Relaxed structures: Nb2MoO6

A uniaxial stress strained Nb2MoO6 along [001]. Positive strain is tensile. The atoms and the rest of the lattice relaxed, so that the only stress is the imposed one.

Nb2MoO6 (P42/mnm), unstable to distortion according to a learned potential, relaxed in PBEsol (Quantum ESPRESSO):
{"group": "P4_2/mnm", "cell": {"a": 4.899, "c": 8.531}, "sites": [["Mo", "2a", 0, 0, 0], ["Nb", "4e", 0, 0, 0.3206], ["O", "4f", 0.2022, 0.7978, 0.5], ["O", "8j", 0.2143, 0.7857, 0.1625]]}

Nb2MoO6 (P42/mnm), -0.75% uniaxial strain along [001], relaxed in r2SCAN (VASP):
{"group": "P4_2/mnm", "cell": {"a": 4.934, "c": 8.518}, "sites": [["Mo", "2a", 0, 0, 0], ["Nb", "4e", 0, 0, 0.3189], ["O", "4f", 0.1995, 0.8005, 0.5], ["O", "8j", 0.2159, 0.7841, 0.1642]]}

Nb2MoO6 (P42/mnm), -0.75% uniaxial strain along [001], relaxed in PBEsol (Quantum ESPRESSO):
{"group": "P4_2/mnm", "cell": {"a": 4.91, "c": 8.467}, "sites": [["Mo", "2a", 0, 0, 0], ["Nb", "4e", 0, 0, 0.3206], ["O", "4f", 0.2029, 0.7971, 0.5], ["O", "8j", 0.2149, 0.7851, 0.1625]]}

Nb2MoO6 (P42/mnm), -1.5% uniaxial strain along [001], relaxed in r2SCAN (VASP):
{"group": "P4_2/mnm", "cell": {"a": 4.944, "c": 8.454}, "sites": [["Mo", "2a", 0, 0, 0], ["Nb", "4e", 0, 0, 0.3186], ["O", "4f", 0.1999, 0.8001, 0.5], ["O", "8j", 0.2165, 0.7835, 0.1641]]}

Nb2MoO6 (P42/mnm), -1.5% uniaxial strain along [001], relaxed in PBEsol (Quantum ESPRESSO):
{"group": "P4_2/mnm", "cell": {"a": 4.92, "c": 8.403}, "sites": [["Mo", "2a", 0, 0, 0], ["Nb", "4e", 0, 0, 0.3206], ["O", "4f", 0.2037, 0.7963, 0.5], ["O", "8j", 0.2153, 0.7847, 0.1625]]}

Nb2MoO6 (P42/mnm), -2.25% uniaxial strain along [001], relaxed in r2SCAN (VASP):
{"group": "P4_2/mnm", "cell": {"a": 4.955, "c": 8.39}, "sites": [["Mo", "2a", 0, 0, 0], ["Nb", "4e", 0, 0, 0.3183], ["O", "4f", 0.2004, 0.7996, 0.5], ["O", "8j", 0.2171, 0.7829, 0.1641]]}

Nb2MoO6 (P42/mnm), -2.25% uniaxial strain along [001], relaxed in PBEsol (Quantum ESPRESSO):
{"group": "P4_2/mnm", "cell": {"a": 4.931, "c": 8.339}, "sites": [["Mo", "2a", 0, 0, 0], ["Nb", "4e", 0, 0, 0.3207], ["O", "4f", 0.2045, 0.7955, 0.5], ["O", "8j", 0.2159, 0.7841, 0.1626]]}

Nb2MoO6 (P42/mnm), -2.25% uniaxial strain along [001], other dimensions held, relaxed in r2SCAN (VASP):
{"group": "P4_2/mnm", "cell": {"a": 4.923, "c": 8.39}, "sites": [["Mo", "2a", 0, 0, 0], ["Nb", "4e", 0, 0, 0.3185], ["O", "4f", 0.2009, 0.7991, 0.5], ["O", "8j", 0.2172, 0.7828, 0.1636]]}

Nb2MoO6 (P42/mnm), -2.25% uniaxial strain along [001], other dimensions held, relaxed in PBEsol (Quantum ESPRESSO):
{"group": "P4_2/mnm", "cell": {"a": 4.899, "c": 8.339}, "sites": [["Mo", "2a", 0, 0, 0], ["Nb", "4e", 0, 0, 0.3208], ["O", "4f", 0.2048, 0.7952, 0.5], ["O", "8j", 0.2159, 0.7841, 0.1621]]}
